Relaxed structures: CoAl

Biaxial strain was applied to CoAl in the (111) plane. Positive strain is tensile. The atoms and the rest of the lattice relaxed, so that the only stress is the imposed one.

CoAl (Pm-3m), +0.75% biaxial strain in the (111) plane, relaxed in PBEsol (our DFT code):
{"group": "R-3m", "cell": {"a": 4.022, "c": 4.873}, "sites": [["Al", "3a", 0, 0, 0], ["Co", "3b", 0, 0, 0.5]]}

CoAl (Pm-3m), +0.75% biaxial strain in the (111) plane, relaxed in BLYP (VASP):
{"group": "R-3m", "cell": {"a": 4.102, "c": 4.968}, "sites": [["Al", "3a", 0, 0, 0], ["Co", "3b", 0, 0, 0.5]]}

CoAl (Pm-3m), +0.75% biaxial strain in the (111) plane, relaxed in r2SCAN (our DFT code):
{"group": "R-3m", "cell": {"a": 4.022, "c": 4.874}, "sites": [["Al", "3a", 0, 0, 0], ["Co", "3b", 0, 0, 0.5]]}

CoAl (Pm-3m), +0.75% biaxial strain in the (111) plane, relaxed in LDA (CP2K):
{"group": "R-3m", "cell": {"a": 3.973, "c": 4.813}, "sites": [["Al", "3a", 0, 0, 0], ["Co", "3b", 0, 0, 0.5]]}

CoAl (Pm-3m), +1.5% biaxial strain in the (111) plane, relaxed in PBEsol (our DFT code):
{"group": "R-3m", "cell": {"a": 4.052, "c": 4.858}, "sites": [["Al", "3a", 0, 0, 0], ["Co", "3b", 0, 0, 0.5]]}

CoAl (Pm-3m), +1.5% biaxial strain in the (111) plane, relaxed in BLYP (VASP):
{"group": "R-3m", "cell": {"a": 4.133, "c": 4.95}, "sites": [["Al", "3a", 0, 0, 0], ["Co", "3b", 0, 0, 0.5]]}

CoAl (Pm-3m), +1.5% biaxial strain in the (111) plane, relaxed in r2SCAN (our DFT code):
{"group": "R-3m", "cell": {"a": 4.052, "c": 4.86}, "sites": [["Al", "3a", 0, 0, 0], ["Co", "3b", 0, 0, 0.5]]}

CoAl (Pm-3m), +1.5% biaxial strain in the (111) plane, relaxed in LDA (CP2K):
{"group": "R-3m", "cell": {"a": 4.002, "c": 4.798}, "sites": [["Al", "3a", 0, 0, 0], ["Co", "3b", 0, 0, 0.5]]}

CoAl (Pm-3m), +2.25% biaxial strain in the (111) plane, relaxed in PBEsol (our DFT code):
{"group": "R-3m", "cell": {"a": 4.082, "c": 4.844}, "sites": [["Al", "3a", 0, 0, 0], ["Co", "3b", 0, 0, 0.5]]}

CoAl (Pm-3m), +2.25% biaxial strain in the (111) plane, relaxed in BLYP (VASP):
{"group": "R-3m", "cell": {"a": 4.163, "c": 4.933}, "sites": [["Al", "3a", 0, 0, 0], ["Co", "3b", 0, 0, 0.5]]}

CoAl (Pm-3m), +2.25% biaxial strain in the (111) plane, relaxed in r2SCAN (our DFT code):
{"group": "R-3m", "cell": {"a": 4.082, "c": 4.847}, "sites": [["Al", "3a", 0, 0, 0], ["Co", "3b", 0, 0, 0.5]]}

CoAl (Pm-3m), +2.25% biaxial strain in the (111) plane, relaxed in LDA (CP2K):
{"group": "R-3m", "cell": {"a": 4.032, "c": 4.784}, "sites": [["Al", "3a", 0, 0, 0], ["Co", "3b", 0, 0, 0.5]]}

CoAl (Pm-3m), +2.25% biaxial strain in the (111) plane, other dimensions held, relaxed in PBEsol (our DFT code):
{"group": "R-3m", "cell": {"a": 4.082, "c": 4.889}, "sites": [["Al", "3a", 0, 0, 0], ["Co", "3b", 0, 0, 0.5]]}

CoAl (Pm-3m), +2.25% biaxial strain in the (111) plane, other dimensions held, relaxed in BLYP (VASP):
{"group": "R-3m", "cell": {"a": 4.163, "c": 4.987}, "sites": [["Al", "3a", 0, 0, 0], ["Co", "3b", 0, 0, 0.5]]}

CoAl (Pm-3m), +2.25% biaxial strain in the (111) plane, other dimensions held, relaxed in r2SCAN (our DFT code):
{"group": "R-3m", "cell": {"a": 4.082, "c": 4.889}, "sites": [["Al", "3a", 0, 0, 0], ["Co", "3b", 0, 0, 0.5]]}

CoAl (Pm-3m), +2.25% biaxial strain in the (111) plane, other dimensions held, relaxed in LDA (CP2K):
{"group": "R-3m", "cell": {"a": 4.032, "c": 4.829}, "sites": [["Al", "3a", 0, 0, 0], ["Co", "3b", 0, 0, 0.5]]}
